Relaxed structures: MgCd3Zn3Se7

In MgCd3Zn3Se7, every Se atom was replaced by S or Te. Each began in the structure of MgCd3Zn3Se7, and the atoms and the lattice relaxed within its symmetry.

MgCd3Zn3Se7 (R3m), relaxed in r2SCAN:
{"group": "R3m", "cell": {"a": 4.164, "c": 72.109}, "sites": [["Cd", "3a", 0, 0, 0.1421], ["Cd", "3a", 0, 0, 0.5705], ["Cd", "3a", 0, 0, 0.7137], ["Mg", "3a", 0, 0, 0.2872], ["Se", "3a", 0, 0, 0.1054], ["Se", "3a", 0, 0, 0.2516], ["Se", "3a", 0, 0, 0.3946], ["Se", "3a", 0, 0, 0.5338], ["Se", "3a", 0, 0, 0.677], ["Se", "3a", 0, 0, 0.823], ["Se", "3a", 0, 0, 0.9659], ["Zn", "3a", 0, 0, 0.4285], ["Zn", "3a", 0, 0, 0.8569], ["Zn", "3a", 0, 0, 0.9999]]}

MgCd3Zn3Se7 (R3m), relaxed in r2SCAN+D4:
{"group": "R3m", "cell": {"a": 4.147, "c": 71.874}, "sites": [["Cd", "3a", 0, 0, 0.2864], ["Cd", "3a", 0, 0, 0.4296], ["Cd", "3a", 0, 0, 0.858], ["Mg", "3a", 0, 0, 0.7128], ["Se", "3a", 0, 0, 0.0341], ["Se", "3a", 0, 0, 0.177], ["Se", "3a", 0, 0, 0.323], ["Se", "3a", 0, 0, 0.4662], ["Se", "3a", 0, 0, 0.6054], ["Se", "3a", 0, 0, 0.7484], ["Se", "3a", 0, 0, 0.8946], ["Zn", "3a", 0, 0, 0.0001], ["Zn", "3a", 0, 0, 0.1431], ["Zn", "3a", 0, 0, 0.5715]]}

MgCd3Zn3S7 (R3m), relaxed in PBEsol:
{"group": "R3m", "cell": {"a": 3.946, "c": 68.41}, "sites": [["Cd", "3a", 0, 0, 0.2864], ["Cd", "3a", 0, 0, 0.4297], ["Cd", "3a", 0, 0, 0.858], ["Mg", "3a", 0, 0, 0.7128], ["S", "3a", 0, 0, 0.0339], ["S", "3a", 0, 0, 0.1769], ["S", "3a", 0, 0, 0.323], ["S", "3a", 0, 0, 0.4664], ["S", "3a", 0, 0, 0.6053], ["S", "3a", 0, 0, 0.7484], ["S", "3a", 0, 0, 0.8947], ["Zn", "3a", 0, 0, 0], ["Zn", "3a", 0, 0, 0.1431], ["Zn", "3a", 0, 0, 0.5715]]}

MgCd3Zn3S7 (R3m), relaxed in r2SCAN+D4:
{"group": "R3m", "cell": {"a": 3.955, "c": 68.709}, "sites": [["Cd", "3a", 0, 0, 0.2865], ["Cd", "3a", 0, 0, 0.4295], ["Cd", "3a", 0, 0, 0.858], ["Mg", "3a", 0, 0, 0.7127], ["S", "3a", 0, 0, 0.0341], ["S", "3a", 0, 0, 0.1768], ["S", "3a", 0, 0, 0.3232], ["S", "3a", 0, 0, 0.4662], ["S", "3a", 0, 0, 0.6053], ["S", "3a", 0, 0, 0.748], ["S", "3a", 0, 0, 0.8947], ["Zn", "3a", 0, 0, 0.0003], ["Zn", "3a", 0, 0, 0.1431], ["Zn", "3a", 0, 0, 0.5716]]}

MgCd3Zn3Te7 (R3m), relaxed in PBEsol:
{"group": "R3m", "cell": {"a": 4.446, "c": 76.819}, "sites": [["Cd", "3a", 0, 0, 0.1421], ["Cd", "3a", 0, 0, 0.57], ["Cd", "3a", 0, 0, 0.7142], ["Mg", "3a", 0, 0, 0.2867], ["Te", "3a", 0, 0, 0.1057], ["Te", "3a", 0, 0, 0.2505], ["Te", "3a", 0, 0, 0.3945], ["Te", "3a", 0, 0, 0.5336], ["Te", "3a", 0, 0, 0.6777], ["Te", "3a", 0, 0, 0.8225], ["Te", "3a", 0, 0, 0.9664], ["Zn", "3a", 0, 0, 0.0007], ["Zn", "3a", 0, 0, 0.4287], ["Zn", "3a", 0, 0, 0.8567]]}

MgCd3Zn3S7 (R3m), held on the lattice of MgCd3Zn3Se7, relaxed in r2SCAN:
{"group": "R3m", "cell": {"a": 4.164, "c": 72.112}, "sites": [["Cd", "3a", 0, 0, 0.1424], ["Cd", "3a", 0, 0, 0.5708], ["Cd", "3a", 0, 0, 0.714], ["Mg", "3a", 0, 0, 0.2873], ["S", "3a", 0, 0, 0.1054], ["S", "3a", 0, 0, 0.2516], ["S", "3a", 0, 0, 0.3945], ["S", "3a", 0, 0, 0.5338], ["S", "3a", 0, 0, 0.6771], ["S", "3a", 0, 0, 0.8229], ["S", "3a", 0, 0, 0.966], ["Zn", "3a", 0, 0, 0.4281], ["Zn", "3a", 0, 0, 0.8565], ["Zn", "3a", 0, 0, 0.9996]]}

MgCd3Zn3S7 (R3m), held on the lattice of MgCd3Zn3Se7, relaxed in PBEsol:
{"group": "R3m", "cell": {"a": 4.138, "c": 71.613}, "sites": [["Cd", "3a", 0, 0, 0.2858], ["Cd", "3a", 0, 0, 0.4294], ["Cd", "3a", 0, 0, 0.8576], ["Mg", "3a", 0, 0, 0.7127], ["S", "3a", 0, 0, 0.0338], ["S", "3a", 0, 0, 0.1772], ["S", "3a", 0, 0, 0.3227], ["S", "3a", 0, 0, 0.4663], ["S", "3a", 0, 0, 0.6054], ["S", "3a", 0, 0, 0.7488], ["S", "3a", 0, 0, 0.8945], ["Zn", "3a", 0, 0, 0.0002], ["Zn", "3a", 0, 0, 0.1436], ["Zn", "3a", 0, 0, 0.5718]]}
